Relaxed structures: ScIr3B2

In ScIr3B2, a fraction x of the Ir atoms was replaced by Co. Every composition used one cell of 12 atoms with 6 of these sites, and the atoms and the lattice relaxed.

ScIr3B2 (P6/mmm), relaxed in r2SCAN (our DFT code):
{"group": "P6/mmm", "cell": {"a": 5.416, "c": 3.04}, "sites": [["B", "2c", "1/3", "2/3", 0], ["Ir", "3g", 0, 0.5, 0.5], ["Sc", "1a", 0, 0, 0]]}

ScIr3B2 (P6/mmm), relaxed in PBEsol (our DFT code):
{"group": "P6/mmm", "cell": {"a": 5.379, "c": 3.048}, "sites": [["B", "2c", "1/3", "2/3", 0], ["Ir", "3g", 0, 0.5, 0.5], ["Sc", "1a", 0, 0, 0]]}

ScIr3B2 (P6/mmm), relaxed in AM05 (VASP):
{"group": "P6/mmm", "cell": {"a": 5.362, "c": 3.064}, "sites": [["B", "2c", "1/3", "2/3", 0], ["Ir", "3g", 0, 0.5, 0.5], ["Sc", "1a", 0, 0, 0]]}

ScIr3B2 (P6/mmm), relaxed in GAM (VASP):
{"group": "P6/mmm", "cell": {"a": 5.541, "c": 2.881}, "sites": [["B", "2c", "1/3", "2/3", 0], ["Ir", "3g", 0, 0.5, 0.5], ["Sc", "1a", 0, 0, 0]]}

ScIr3B2 (P6/mmm), relaxed in HSE03 (our DFT code):
{"group": "P6/mmm", "cell": {"a": 5.523, "c": 2.894}, "sites": [["B", "2c", "1/3", "2/3", 0], ["Ir", "3g", 0, 0.5, 0.5], ["Sc", "1a", 0, 0, 0]]}

ScCoIr2B2 (Cccm), relaxed in PBEsol (our DFT code):
{"group": "Cccm", "cell": {"a": 5.124, "b": 9.144, "c": 6.087}, "sites": [["B", "8h", 0, 0.3278, 0.25], ["Co", "4e", 0.25, 0.25, 0], ["Ir", "4d", 0, 0.5, 0], ["Ir", "4f", 0.25, 0.25, 0.5], ["Sc", "4a", 0, 0, 0.25]]}

ScCoIr2B2 (Cccm), relaxed in HSE03 (our DFT code):
{"group": "Cccm", "cell": {"a": 5.248, "b": 9.364, "c": 5.826}, "sites": [["B", "8h", 0, 0.3287, 0.25], ["Co", "4e", 0.25, 0.25, 0], ["Ir", "4d", 0, 0.5, 0], ["Ir", "4f", 0.25, 0.25, 0.5], ["Sc", "4a", 0, 0, 0.25]]}

ScCoIr2B2 (Cccm), relaxed in HSE06 (our DFT code):
{"group": "Cccm", "cell": {"a": 5.25, "b": 9.37, "c": 5.811}, "sites": [["B", "8h", 0, 0.3289, 0.25], ["Co", "4e", 0.25, 0.25, 0], ["Ir", "4d", 0, 0.5, 0], ["Ir", "4f", 0.25, 0.25, 0.5], ["Sc", "4a", 0, 0, 0.25]]}

Sc2Co3Ir3B4 (Cmmm), relaxed in PBEsol (our DFT code):
{"group": "Cmmm", "cell": {"a": 5.162, "b": 8.765, "c": 6.08}, "sites": [["B", "8n", 0, 0.3298, 0.2433], ["Co", "2c", 0, 0.5, 0.5], ["Co", "4e", 0.25, 0.25, 0], ["Ir", "2b", 0, 0.5, 0], ["Ir", "4f", 0.25, 0.25, 0.5], ["Sc", "4k", 0, 0, 0.2482]]}

Sc2Co3Ir3B4 (Cmmm), relaxed in AM05 (VASP):
{"group": "Cmmm", "cell": {"a": 5.16, "b": 8.761, "c": 6.075}, "sites": [["B", "8n", 0, 0.3297, 0.2432], ["Co", "2c", 0, 0.5, 0.5], ["Co", "4e", 0.25, 0.25, 0], ["Ir", "2b", 0, 0.5, 0], ["Ir", "4f", 0.25, 0.25, 0.5], ["Sc", "4k", 0, 0, 0.2482]]}

Sc2Co3Ir3B4 (Cmmm), relaxed in GAM (VASP):
{"group": "Cmmm", "cell": {"a": 5.223, "b": 8.887, "c": 5.951}, "sites": [["B", "8n", 0, 0.33, 0.2438], ["Co", "2c", 0, 0.5, 0.5], ["Co", "4e", 0.25, 0.25, 0], ["Ir", "2b", 0, 0.5, 0], ["Ir", "4f", 0.25, 0.25, 0.5], ["Sc", "4k", 0, 0, 0.2483]]}

Sc2Co3Ir3B4 (Cmmm), relaxed in HSE03 (our DFT code):
{"group": "Cmmm", "cell": {"a": 5.309, "b": 9.026, "c": 5.768}, "sites": [["B", "8n", 0, 0.3301, 0.2571], ["Co", "2b", 0, 0.5, 0], ["Co", "4f", 0.25, 0.25, 0.5], ["Ir", "2c", 0, 0.5, 0.5], ["Ir", "4e", 0.25, 0.25, 0], ["Sc", "4k", 0, 0, 0.2493]]}

Sc2Co3Ir3B4 (Cmmm), relaxed in HSE06 (our DFT code) (doubtful: it relaxed to a cell whose proportions differ from the given one's by over 8%):
{"group": "Cmmm", "cell": {"a": 5.35, "b": 9.044, "c": 5.704}, "sites": [["B", "8n", 0, 0.3301, 0.2572], ["Co", "2b", 0, 0.5, 0], ["Co", "4f", 0.25, 0.25, 0.5], ["Ir", "2c", 0, 0.5, 0.5], ["Ir", "4e", 0.25, 0.25, 0], ["Sc", "4k", 0, 0, 0.2498]]}

Sc2Co5IrB4 (Cmmm), relaxed in PBEsol (our DFT code):
{"group": "Cmmm", "cell": {"a": 4.868, "b": 8.651, "c": 5.941}, "sites": [["B", "8n", 0, 0.326, 0.2566], ["Co", "2c", 0, 0.5, 0.5], ["Co", "4e", 0.25, 0.25, 0], ["Co", "4f", 0.25, 0.25, 0.5], ["Ir", "2b", 0, 0.5, 0], ["Sc", "4k", 0, 0, 0.2527]]}

Sc2Co5IrB4 (Cmmm), relaxed in HSE03 (our DFT code):
{"group": "Cmmm", "cell": {"a": 5.011, "b": 8.886, "c": 5.634}, "sites": [["B", "8n", 0, 0.3262, 0.2565], ["Co", "2c", 0, 0.5, 0.5], ["Co", "4e", 0.25, 0.25, 0], ["Co", "4f", 0.25, 0.25, 0.5], ["Ir", "2b", 0, 0.5, 0], ["Sc", "4k", 0, 0, 0.2503]]}

Sc2Co5IrB4 (Cmmm), relaxed in HSE06 (our DFT code):
{"group": "Cmmm", "cell": {"a": 5.015, "b": 8.894, "c": 5.618}, "sites": [["B", "8n", 0, 0.3265, 0.2566], ["Co", "2c", 0, 0.5, 0.5], ["Co", "4e", 0.25, 0.25, 0], ["Co", "4f", 0.25, 0.25, 0.5], ["Ir", "2b", 0, 0.5, 0], ["Sc", "4k", 0, 0, 0.2502]]}

ScCo3B2 (P6/mmm), relaxed in r2SCAN (our DFT code):
{"group": "P6/mmm", "cell": {"a": 4.868, "c": 2.929}, "sites": [["B", "2c", "1/3", "2/3", 0], ["Co", "3g", 0, 0.5, 0.5], ["Sc", "1a", 0, 0, 0]]}

ScCo3B2 (P6/mmm), relaxed in AM05 (VASP):
{"group": "P6/mmm", "cell": {"a": 4.827, "c": 2.939}, "sites": [["B", "2c", "1/3", "2/3", 0], ["Co", "3g", 0, 0.5, 0.5], ["Sc", "1a", 0, 0, 0]]}

ScCo3B2 (P6/mmm), relaxed in GAM (VASP):
{"group": "P6/mmm", "cell": {"a": 4.859, "c": 2.942}, "sites": [["B", "2c", "1/3", "2/3", 0], ["Co", "3g", 0, 0.5, 0.5], ["Sc", "1a", 0, 0, 0]]}

ScCo3B2 (P6/mmm), relaxed in HSE03 (our DFT code) (doubtful: it relaxed to a cell whose proportions differ from the given one's by over 8%):
{"group": "P6/mmm", "cell": {"a": 4.981, "c": 2.774}, "sites": [["B", "2c", "1/3", "2/3", 0], ["Co", "3g", 0, 0.5, 0.5], ["Sc", "1a", 0, 0, 0]]}
